Relaxed structures: CaIrFeGe2

In CaIrFeGe2, one Ca atom in 5 was replaced by Sc, Sr or Ba. All runs used one cell of 25 atoms, in which the atoms and the lattice relaxed.

CaIrFeGe2 (I-4m2), spin-polarized, relaxed in HSE06:
{"group": "I-4m2", "cell": {"a": 4.053, "c": 10.83}, "sites": [["Ca", "2a", 0, 0, 0], ["Fe", "2c", 0, 0.5, 0.25], ["Ge", "4e", 0, 0, 0.3827], ["Ir", "2d", 0, 0.5, 0.75]]}

Sc substituting for Ca in CaIrFeGe2 (I-4m2), 1 in 5, spin-polarized, relaxed in r2SCAN:
{"group": "I-4", "cell": {"a": 9.011, "c": 10.651}, "sites": [["Ca", "8g", 0.0991, 0.6991, 0.5001], ["Fe", "2d", 0, 0.5, 0.75], ["Fe", "8g", 0.099, 0.1997, 0.2506], ["Ge", "4e", 0, 0, 0.3818], ["Ge", "8g", 0.099, 0.7021, 0.1178], ["Ge", "8g", 0.1012, 0.7034, 0.8818], ["Ir", "2c", 0, 0.5, 0.25], ["Ir", "8g", 0.0991, 0.1993, 0.7511], ["Sc", "2a", 0, 0, 0]]}

Sc substituting for Ca in CaIrFeGe2 (I-4m2), 1 in 5, spin-polarized, relaxed in PBEsol (doubtful):
{"group": "I-4", "cell": {"a": 9.044, "c": 10.17}, "sites": [["Ca", "8g", 0.0994, 0.7001, 0.4992], ["Fe", "2d", 0, 0.5, 0.75], ["Fe", "8g", 0.099, 0.199, 0.2475], ["Ge", "4e", 0, 0, 0.3729], ["Ge", "8g", 0.1008, 0.701, 0.1266], ["Ge", "8g", 0.1029, 0.7037, 0.8771], ["Ir", "2c", 0, 0.5, 0.25], ["Ir", "8g", 0.0982, 0.2013, 0.752], ["Sc", "2a", 0, 0, 0]]}

Sc substituting for Ca in CaIrFeGe2 (I-4m2), 1 in 5, spin-polarized, relaxed in HSE06:
{"group": "I-4", "cell": {"a": 9.0, "c": 10.788}, "sites": [["Ca", "8g", 0.0988, 0.6992, 0.5001], ["Fe", "2d", 0, 0.5, 0.75], ["Fe", "8g", 0.1001, 0.2004, 0.2514], ["Ge", "4e", 0, 0, 0.3838], ["Ge", "8g", 0.0977, 0.7034, 0.115], ["Ge", "8g", 0.1002, 0.7034, 0.8846], ["Ir", "2c", 0, 0.5, 0.25], ["Ir", "8g", 0.0991, 0.1991, 0.7506], ["Sc", "2a", 0, 0, 0]]}

Ba substituting for Ca in CaIrFeGe2 (I-4m2), 1 in 5, spin-polarized, relaxed in r2SCAN:
{"group": "I-4", "cell": {"a": 9.19, "c": 10.76}, "sites": [["Ba", "2a", 0, 0, 0], ["Ca", "8g", 0.1004, 0.7021, 0.5002], ["Fe", "2d", 0, 0.5, 0.75], ["Fe", "8g", 0.1026, 0.2002, 0.252], ["Ge", "4e", 0, 0, 0.3767], ["Ge", "8g", 0.0964, 0.6959, 0.8765], ["Ge", "8g", 0.0991, 0.6977, 0.1241], ["Ir", "2c", 0, 0.5, 0.25], ["Ir", "8g", 0.1026, 0.2015, 0.7472]]}

Ba substituting for Ca in CaIrFeGe2 (I-4m2), 1 in 5, spin-polarized, relaxed in PBEsol (doubtful):
{"group": "I-4", "cell": {"a": 9.146, "c": 10.383}, "sites": [["Ba", "2a", 0, 0, 0], ["Ca", "8g", 0.1001, 0.7007, 0.4999], ["Fe", "2d", 0, 0.5, 0.75], ["Fe", "8g", 0.101, 0.2006, 0.2516], ["Ge", "4e", 0, 0, 0.3726], ["Ge", "8g", 0.0976, 0.6975, 0.8706], ["Ge", "8g", 0.1003, 0.6987, 0.1295], ["Ir", "2c", 0, 0.5, 0.25], ["Ir", "8g", 0.1013, 0.2005, 0.7472]]}

Ba substituting for Ca in CaIrFeGe2 (I-4m2), 1 in 5, spin-polarized, relaxed in HSE06:
{"group": "I-4", "cell": {"a": 9.162, "c": 10.907}, "sites": [["Ba", "2a", 0, 0, 0], ["Ca", "8g", 0.1002, 0.7024, 0.5003], ["Fe", "2d", 0, 0.5, 0.75], ["Fe", "8g", 0.1016, 0.2002, 0.2516], ["Ge", "4e", 0, 0, 0.3809], ["Ge", "8g", 0.0977, 0.6976, 0.8802], ["Ge", "8g", 0.0996, 0.6974, 0.1202], ["Ir", "2c", 0, 0.5, 0.25], ["Ir", "8g", 0.1029, 0.2019, 0.7477]]}
